Computed properties of Mg2Sb2Te5 (P-3m1)

Mg2Sb2Te5 was modelled from Cd2Sb2Te5 (P-3m1; itself made from Ge2Sb2Te5 by substitution) by replacing Cd by Mg.

Structure relaxed by PBE+D3(BJ) in the program GPAW.

Computing times, on virtual CPUs of a shared server
Method | k-points | One run
PBE+D3(BJ) (GPAW) | 9×9×2 | 2.4 min on 2 CPUs
One run is the wall time to compute the 9-atom cell from scratch, at fixed geometry with those k-points, plus any analysis of its bands, orbitals and charges, which differs between methods.

Spin-orbit coupling is left out of the properties listed below, though the crystal holds Te.

Property | PBE+D3(BJ)
Band gap (eV) | 0.13
Formation energy (eV/atom) | −0.436
Volume per atom (Å³) | 28.78

The crystal is trigonal (P-3m1). Its primitive cell in POSCAR format:
Mg2Sb2Te5
1.0
2.1144 3.6623 0
2.1144 -3.6623 0
0 0 -16.7266
Mg Sb Te
2 2 5
Direct
0.3333 0.6667 0.8997
0.6667 0.3333 0.1003
0 0 0.6822
0 0 0.3178
0 0 0
0.6667 0.3333 0.8027
0.3333 0.6667 0.1973
0.3333 0.6667 0.5806
0.6667 0.3333 0.4194

Mg has 6 Te at 2.93 to 2.96 Å; Sb has 6 Te at 2.97 to 3.17 Å.